Relaxed structures: Mg5S3SeTe

Hydrostatic pressure was applied to Mg5S3SeTe. The atoms and the lattice relaxed at each pressure.

Mg5S3SeTe (Imm2), at 0.5 GPa, relaxed in r2SCAN (our DFT code):
{"group": "Imm2", "cell": {"a": 4.164, "b": 4.165, "c": 28.958}, "sites": [["Mg", "2a", 0, 0, 0.1041], ["Mg", "2a", 0, 0, 0.2979], ["Mg", "2a", 0, 0, 0.5122], ["Mg", "2a", 0, 0, 0.6954], ["Mg", "2a", 0, 0, 0.8904], ["S", "2b", 0, 0.5, 0.0585], ["S", "2b", 0, 0.5, 0.6496], ["S", "2b", 0, 0.5, 0.844], ["Se", "2b", 0, 0.5, 0.2467], ["Te", "2b", 0, 0.5, 0.4513]]}

Mg5S3SeTe (Imm2), at 0.5 GPa, relaxed in PBEsol (our DFT code):
{"group": "Imm2", "cell": {"a": 4.158, "b": 4.158, "c": 28.817}, "sites": [["Mg", "2a", 0, 0, 0.1041], ["Mg", "2a", 0, 0, 0.298], ["Mg", "2a", 0, 0, 0.5123], ["Mg", "2a", 0, 0, 0.6953], ["Mg", "2a", 0, 0, 0.8904], ["S", "2b", 0, 0.5, 0.0585], ["S", "2b", 0, 0.5, 0.6495], ["S", "2b", 0, 0.5, 0.844], ["Se", "2b", 0, 0.5, 0.2466], ["Te", "2b", 0, 0.5, 0.4513]]}

Mg5S3SeTe (Imm2), at 0.5 GPa, relaxed in LDA (SIESTA):
{"group": "Imm2", "cell": {"a": 4.151, "b": 4.151, "c": 28.66}, "sites": [["Mg", "2b", 0, 0.5, 0.104], ["Mg", "2b", 0, 0.5, 0.298], ["Mg", "2b", 0, 0.5, 0.5118], ["Mg", "2b", 0, 0.5, 0.6954], ["Mg", "2b", 0, 0.5, 0.8908], ["S", "2a", 0, 0, 0.0583], ["S", "2a", 0, 0, 0.6494], ["S", "2a", 0, 0, 0.8442], ["Se", "2a", 0, 0, 0.2467], ["Te", "2a", 0, 0, 0.4513]]}

Mg5S3SeTe (Imm2), at 1 GPa, relaxed in r2SCAN (our DFT code):
{"group": "Imm2", "cell": {"a": 4.154, "b": 4.154, "c": 28.842}, "sites": [["Mg", "2a", 0, 0, 0.1041], ["Mg", "2a", 0, 0, 0.2979], ["Mg", "2a", 0, 0, 0.5122], ["Mg", "2a", 0, 0, 0.6954], ["Mg", "2a", 0, 0, 0.8904], ["S", "2b", 0, 0.5, 0.0585], ["S", "2b", 0, 0.5, 0.6496], ["S", "2b", 0, 0.5, 0.844], ["Se", "2b", 0, 0.5, 0.2467], ["Te", "2b", 0, 0.5, 0.4513]]}

Mg5S3SeTe (Imm2), at 1 GPa, relaxed in PBEsol (our DFT code):
{"group": "Imm2", "cell": {"a": 4.148, "b": 4.148, "c": 28.69}, "sites": [["Mg", "2a", 0, 0, 0.1041], ["Mg", "2a", 0, 0, 0.298], ["Mg", "2a", 0, 0, 0.5124], ["Mg", "2a", 0, 0, 0.6952], ["Mg", "2a", 0, 0, 0.8903], ["S", "2b", 0, 0.5, 0.0586], ["S", "2b", 0, 0.5, 0.6495], ["S", "2b", 0, 0.5, 0.844], ["Se", "2b", 0, 0.5, 0.2466], ["Te", "2b", 0, 0.5, 0.4513]]}

Mg5S3SeTe (Imm2), at 1 GPa, relaxed in LDA (SIESTA):
{"group": "Imm2", "cell": {"a": 4.142, "b": 4.142, "c": 28.519}, "sites": [["Mg", "2a", 0, 0, 0.104], ["Mg", "2a", 0, 0, 0.298], ["Mg", "2a", 0, 0, 0.5119], ["Mg", "2a", 0, 0, 0.6953], ["Mg", "2a", 0, 0, 0.8908], ["S", "2b", 0, 0.5, 0.0584], ["S", "2b", 0, 0.5, 0.6494], ["S", "2b", 0, 0.5, 0.8442], ["Se", "2b", 0, 0.5, 0.2467], ["Te", "2b", 0, 0.5, 0.4514]]}

Mg5S3SeTe (Imm2), at 2 GPa, relaxed in r2SCAN (our DFT code):
{"group": "Imm2", "cell": {"a": 4.134, "b": 4.134, "c": 28.614}, "sites": [["Mg", "2b", 0, 0.5, 0.1041], ["Mg", "2b", 0, 0.5, 0.2979], ["Mg", "2b", 0, 0.5, 0.5123], ["Mg", "2b", 0, 0.5, 0.6954], ["Mg", "2b", 0, 0.5, 0.8903], ["S", "2a", 0, 0, 0.0586], ["S", "2a", 0, 0, 0.6496], ["S", "2a", 0, 0, 0.8439], ["Se", "2a", 0, 0, 0.2466], ["Te", "2a", 0, 0, 0.4513]]}

Mg5S3SeTe (Imm2), at 2 GPa, relaxed in PBEsol (our DFT code):
{"group": "Imm2", "cell": {"a": 4.132, "b": 4.132, "c": 28.4}, "sites": [["Mg", "2b", 0, 0.5, 0.1041], ["Mg", "2b", 0, 0.5, 0.298], ["Mg", "2b", 0, 0.5, 0.5126], ["Mg", "2b", 0, 0.5, 0.6951], ["Mg", "2b", 0, 0.5, 0.8902], ["S", "2a", 0, 0, 0.0587], ["S", "2a", 0, 0, 0.6494], ["S", "2a", 0, 0, 0.8439], ["Se", "2a", 0, 0, 0.2466], ["Te", "2a", 0, 0, 0.4514]]}

Mg5S3SeTe (Imm2), at 2 GPa, relaxed in LDA (SIESTA):
{"group": "Imm2", "cell": {"a": 4.129, "b": 4.129, "c": 28.197}, "sites": [["Mg", "2b", 0, 0.5, 0.104], ["Mg", "2b", 0, 0.5, 0.298], ["Mg", "2b", 0, 0.5, 0.5122], ["Mg", "2b", 0, 0.5, 0.6952], ["Mg", "2b", 0, 0.5, 0.8906], ["S", "2a", 0, 0, 0.0586], ["S", "2a", 0, 0, 0.6493], ["S", "2a", 0, 0, 0.8441], ["Se", "2a", 0, 0, 0.2466], ["Te", "2a", 0, 0, 0.4514]]}
